Relaxed structures: Nb2VW

One point defect at a time was put into Nb2VW: Nb vacancy; V-on-Nb antisite. The perfect cell has 32 atoms. Its lattice was held, and the atoms relaxed.

Nb2VW (P4/mmm), not the ground state, relaxed in r2SCAN (doubtful):
{"group": "P4/mmm", "cell": {"a": 4.52, "c": 3.199}, "sites": [["Nb", "2e", 0, 0.5, 0.5], ["V", "1a", 0, 0, 0], ["W", "1c", 0.5, 0.5, 0]]}

Nb2VW (P4/mmm), not the ground state, relaxed in PBEsol (doubtful):
{"group": "P4/mmm", "cell": {"a": 4.484, "c": 3.176}, "sites": [["Nb", "2e", 0, 0.5, 0.5], ["V", "1a", 0, 0, 0], ["W", "1c", 0.5, 0.5, 0]]}

A neutral Nb vacancy in Nb2VW (P4/mmm), 32-atom cell, not the ground state, relaxed in r2SCAN (doubtful):
{"group": "Immm", "cell": {"a": 9.04, "b": 9.04, "c": 12.797}, "sites": [["Nb", "2b", 0, 0.5, 0.5], ["Nb", "2c", 0, 0, 0.5], ["Nb", "2d", 0, 0.5, 0], ["Nb", "4i", 0, 0, 0.2496], ["Nb", "4j", 0, 0.5, 0.2511], ["Nb", "8k", 0.25, 0.25, 0.25], ["Nb", "8n", 0.2497, 0.2504, 0], ["V", "8m", 0.2411, 0, 0.1211], ["V", "8m", 0.246, 0.5, 0.1275], ["W", "8l", 0, 0.246, 0.1221], ["W", "8l", 0, 0.2522, 0.374]]}

A neutral Nb vacancy in Nb2VW (P4/mmm), 32-atom cell, not the ground state, relaxed in PBEsol (doubtful):
{"group": "Immm", "cell": {"a": 8.969, "b": 8.969, "c": 12.705}, "sites": [["Nb", "2b", 0, 0.5, 0.5], ["Nb", "2c", 0, 0, 0.5], ["Nb", "2d", 0, 0.5, 0], ["Nb", "4i", 0, 0, 0.2496], ["Nb", "4j", 0, 0.5, 0.2506], ["Nb", "8k", 0.25, 0.25, 0.25], ["Nb", "8n", 0.2498, 0.2496, 0], ["V", "8m", 0.2433, 0, 0.1222], ["V", "8m", 0.2466, 0.5, 0.1268], ["W", "8l", 0, 0.2455, 0.1223], ["W", "8l", 0, 0.2519, 0.374]]}

A neutral V-on-Nb antisite in Nb2VW (P4/mmm), 32-atom cell, not the ground state, relaxed in r2SCAN (doubtful):
{"group": "Immm", "cell": {"a": 9.04, "b": 9.04, "c": 12.797}, "sites": [["Nb", "2a", 0, 0, 0], ["Nb", "2c", 0, 0, 0.5], ["Nb", "2d", 0, 0.5, 0], ["Nb", "4i", 0, 0, 0.2499], ["Nb", "4j", 0, 0.5, 0.2518], ["Nb", "8k", 0.25, 0.25, 0.25], ["Nb", "8n", 0.2487, 0.2522, 0.5], ["V", "2b", 0, 0.5, 0.5], ["V", "8m", 0.2463, 0.5, 0.3777], ["V", "8m", 0.2487, 0, 0.3744], ["W", "8l", 0, 0.2497, 0.1253], ["W", "8l", 0, 0.2538, 0.3766]]}

A neutral V-on-Nb antisite in Nb2VW (P4/mmm), 32-atom cell, not the ground state, relaxed in PBEsol (doubtful):
{"group": "Immm", "cell": {"a": 8.969, "b": 8.969, "c": 12.705}, "sites": [["Nb", "2b", 0, 0.5, 0.5], ["Nb", "2c", 0, 0, 0.5], ["Nb", "2d", 0, 0.5, 0], ["Nb", "4i", 0, 0, 0.2483], ["Nb", "4j", 0, 0.5, 0.2498], ["Nb", "8k", 0.25, 0.25, 0.25], ["Nb", "8n", 0.2488, 0.2478, 0], ["V", "2a", 0, 0, 0], ["V", "8m", 0.2469, 0, 0.1228], ["V", "8m", 0.249, 0.5, 0.1253], ["W", "8l", 0, 0.2462, 0.1234], ["W", "8l", 0, 0.2503, 0.3747]]}
